Relaxed structures: InAl3P4

One point defect at a time was put into InAl3P4: In vacancy; P interstitial. The perfect cell has 32 atoms. Its lattice was held, and the atoms relaxed.

A neutral In vacancy in InAl3P4 (P3m1), 32-atom cell, spin-polarized, relaxed in PBE (VASP):
{"group": "P3m1", "cell": {"a": 7.922, "c": 13.04}, "sites": [["Al", "1a", 0, 0, 0.2478], ["Al", "1b", "1/3", "2/3", 0.0052], ["Al", "1b", "1/3", "2/3", 0.4911], ["Al", "3d", 0.0002, 0.5001, 0.2508], ["Al", "3d", 0.3295, 0.1648, 0.4966], ["Al", "3d", 0.338, 0.169, 0.0054], ["In", "3d", 0.5042, 0.0084, 0.7458], ["P", "1a", 0, 0, 0.431], ["P", "1a", 0, 0, 0.96], ["P", "1b", "1/3", "2/3", 0.1904], ["P", "1b", "1/3", "2/3", 0.6734], ["P", "3d", 0.0001, 0.5001, 0.9456], ["P", "3d", 0.2895, 0.1448, 0.6794], ["P", "3d", 0.3341, 0.1671, 0.1906], ["P", "3d", 0.5009, 0.0018, 0.4354]]}

A neutral P interstitial in InAl3P4 (P3m1), 32-atom cell, spin-polarized, relaxed in PBE (VASP):
33
Lattice="7.9216 0 0 -3.9608 6.8603 0 0 0 13.0396" pbc="T T T"
Al 5.866 1.242 0.083
Al 0.052 4.598 0.102
Al 2.019 1.229 0.216
Al 3.949 4.578 0.217
P 5.991 1.172 2.466
P 0.047 4.603 2.484
P 2.016 1.166 2.57
P 4.008 4.617 2.57
Al 0.027 0.041 3.301
Al 4.017 0.017 3.256
Al -1.918 3.459 3.257
Al 2.01 3.47 3.276
P 4.002 0.015 5.635
P -1.923 3.475 5.636
P 0.025 0.044 5.687
P 2.014 3.47 5.651
Al 2.041 1.186 6.388
Al 5.944 1.2 6.39
Al 0.049 4.603 6.442
Al 4.004 4.59 6.39
P 2.076 1.213 8.746
P 5.847 1.256 8.741
P 3.999 4.557 8.75
P 0.079 4.584 8.824
In -0.022 0.082 9.453
In 3.977 0.001 9.841
In -1.928 3.504 9.841
In 2.044 3.455 9.902
P 0.128 1.238 11.927
P 2.991 6.207 11.926
P 3.883 0.037 12.405
P -2.005 3.562 12.405
P 2.053 3.44 12.472
